Relaxed structures: Zn3Ta2O8

In Zn3Ta2O8, one Ta atom in 4 was replaced by K, La or Lu. All runs used one cell of 26 atoms, in which the atoms and the lattice relaxed.

Zn3Ta2O8 (C2/c), relaxed in PBEsol:
{"group": "C2/c", "cell": {"a": 8.848, "b": 8.409, "c": 9.498, "beta": 116.01}, "sites": [["O", "8f", 0.0397, 0.1011, 0.1046], ["O", "8f", 0.0532, 0.3639, 0.5905], ["O", "8f", 0.1502, 0.1336, 0.8553], ["O", "8f", 0.1967, 0.3761, 0.3549], ["Ta", "8f", 0.0806, 0.142, 0.627], ["Zn", "4e", 0, 0.2377, 0.25], ["Zn", "8f", 0.1583, 0.4796, 0.9964]]}

K substituting for Ta in Zn3Ta2O8 (C2/c), 1 in 4, spin-polarized, relaxed in PBEsol:
26
Lattice="4.4375 -4.1647 0.1163 4.5772 4.3122 -0.1527 -4.28 -0.3473 8.6175" pbc="T T T"
Zn 5.764 -0.218 0.004
Zn 2.852 0.045 0.393
O 4.463 1.068 0.771
Ta 4.505 2.939 0.856
O 4.173 -3.507 1.127
O 6.976 -1.069 1.25
O 1.823 -1.143 1.584
Zn 3.426 -2.169 2.324
O 2.249 1.247 2.873
O 4.697 -0.821 2.97
O 4.27 2.846 2.991
Ta 2.146 3.298 3.217
O 2.447 -3.371 3.447
Zn 1.176 -0.293 3.473
Zn 3.98 0.913 3.853
O 2.695 -0.426 4.674
O 2.227 3.01 5.055
O 0.873 0.405 5.296
O 4.702 1.067 5.628
K 2.937 -2.686 5.871
Zn 1.705 1.803 6.384
Ta 0.022 -3.413 7.634
O 2.61 0.584 7.566
O 0.372 2.86 7.557
O -2.559 0.661 7.861
O -0.125 -1.567 8.124

La substituting for Ta in Zn3Ta2O8 (C2/c), 1 in 4, spin-polarized, relaxed in PBEsol:
26
Lattice="4.4603 -4.2225 -0.012 4.5647 4.3315 -0.1817 -4.4381 -0.2252 8.6808" pbc="T T T"
Zn 2.955 0.095 0.273
O 4.511 1.158 0.679
Ta 4.612 3.038 0.884
O 4.238 -3.479 0.952
O 6.996 -1.078 1.048
O 1.954 -1.178 1.309
Zn 3.338 -2.275 2.205
O 4.731 -1.037 2.858
O -0.244 -1.195 3.038
O 2.368 1.177 3.089
Ta 2.184 3.139 3.091
O 2.342 -3.487 3.314
Zn 1.024 -0.083 3.936
Zn 3.862 0.318 4.01
O 2.522 -0.915 4.741
O 2.248 3.218 5.02
O 0.32 0.922 5.367
O 4.683 1.087 5.547
La 2.586 -2.962 5.641
Zn 1.393 2.147 6.382
O 2.453 0.857 7.422
Ta -0.174 -3.264 7.625
O 0.146 3.144 7.581
O -2.643 0.857 7.802
O -0.166 -1.389 7.982
Zn 1.393 -0.328 8.537

La substituting for Ta in Zn3Ta2O8 (C2/c), 1 in 4, spin-polarized, relaxed in r2SCAN:
26
Lattice="4.474 -4.2251 0.0134 4.5817 4.3385 -0.2255 -4.4698 -0.2968 8.6978" pbc="T T T"
Zn 2.916 0.091 0.342
O 4.501 1.138 0.644
Ta 4.653 2.992 0.843
O 4.147 -3.534 1.003
O 7.04 -0.954 1.003
O 1.949 -1.22 1.348
Zn 3.353 -2.28 2.301
O 4.77 -1.026 2.86
O -0.258 -1.246 3.028
O 2.364 1.208 2.953
Ta 2.206 3.148 3.135
O 2.367 -3.488 3.416
Zn 1.049 -0.089 3.854
Zn 3.893 0.42 3.914
O 2.565 -0.916 4.663
O 2.288 3.17 5.026
O 0.352 0.822 5.338
O 4.708 1.051 5.535
La 2.661 -3.017 5.788
Zn 1.419 2.055 6.355
O 2.441 0.72 7.386
Ta -0.217 -3.36 7.617
O 0.128 3.042 7.552
O -2.733 0.809 7.92
O -0.265 -1.491 8.021
Zn 1.319 -0.429 8.471

La substituting for Ta in Zn3Ta2O8 (C2/c), 1 in 4, spin-polarized, relaxed in HSE06 (doubtful):
26
Lattice="4.5076 -4.2614 0.0257 4.5661 4.3234 -0.2247 -4.4621 -0.2808 8.8307" pbc="T T T"
Zn 2.938 0.041 0.263
O 4.492 1.134 0.651
Ta 4.677 2.983 0.871
O 4.119 -3.614 1.018
O 7.063 -0.964 1.031
O 1.978 -1.223 1.368
Zn 3.384 -2.317 2.306
O 4.817 -1.07 2.938
O -0.25 -1.21 3.044
O 2.391 1.227 3.07
Ta 2.217 3.155 3.221
O 2.414 -3.499 3.496
Zn 0.998 0.001 3.935
Zn 3.931 0.397 3.974
O 2.546 -0.957 4.72
O 2.278 3.175 5.099
O 0.305 0.851 5.462
O 4.689 0.963 5.667
La 2.684 -3.079 5.893
Zn 1.422 2.026 6.456
O 2.467 0.674 7.476
O 0.159 3.043 7.715
Ta -0.166 -3.422 7.75
O -2.72 0.809 8.019
O -0.216 -1.549 8.174
Zn 1.334 -0.42 8.597

Lu substituting for Ta in Zn3Ta2O8 (C2/c), 1 in 4, spin-polarized, relaxed in PBEsol:
26
Lattice="4.4283 -4.1907 -0.0309 4.4981 4.2633 -0.0724 -4.3037 -0.0761 8.6483" pbc="T T T"
Zn 2.995 0.195 0.126
O 4.551 1.172 0.745
O 4.272 -3.378 0.891
Ta 4.637 3.048 1.017
O 6.963 -1.097 1.136
O 2.039 -1.055 1.267
Zn 3.35 -2.222 2.152
O 4.687 -1.025 2.95
O -0.183 -1.115 3.051
Ta 2.168 3.07 3.147
O 2.347 -3.404 3.283
O 2.3 1.152 3.305
Zn 0.958 -0.107 4.219
Zn 3.779 0.215 4.171
O 2.458 -0.987 4.972
O 2.247 3.243 5.102
Lu 2.439 -3.044 5.438
O 0.124 1.019 5.484
O 4.709 1.137 5.551
Zn 1.309 2.18 6.428
O 2.54 0.996 7.394
Ta -0.015 -3.054 7.551
O -2.43 1.085 7.585
O 0.31 3.31 7.685
O -0.009 -1.179 7.893
Zn 1.553 -0.202 8.542

Lu substituting for Ta in Zn3Ta2O8 (C2/c), 1 in 4, spin-polarized, relaxed in r2SCAN:
26
Lattice="4.4178 -4.2103 -0.03 4.492 4.2882 -0.1072 -4.3279 -0.1149 8.681" pbc="T T T"
Zn 2.955 0.199 0.177
O 4.533 1.189 0.719
O 4.255 -3.386 0.886
Ta 4.596 3.065 0.956
O 6.928 -1.074 1.125
O 2.003 -1.075 1.284
Zn 3.327 -2.242 2.154
O 4.679 -1.017 2.935
O -0.199 -1.138 3.051
Ta 2.169 3.046 3.141
O 2.365 -3.401 3.349
O 2.279 1.152 3.271
Zn 3.807 0.276 4.111
Zn 0.955 -0.128 4.187
O 2.479 -1.029 4.929
O 2.232 3.231 5.087
Lu 2.435 -3.147 5.522
O 0.132 0.963 5.489
O 4.695 1.138 5.553
Zn 1.299 2.167 6.423
O 2.494 0.917 7.35
Ta -0.055 -3.093 7.591
O -2.46 1.083 7.642
O 0.271 3.288 7.673
O -0.097 -1.223 7.92
Zn 1.49 -0.241 8.544
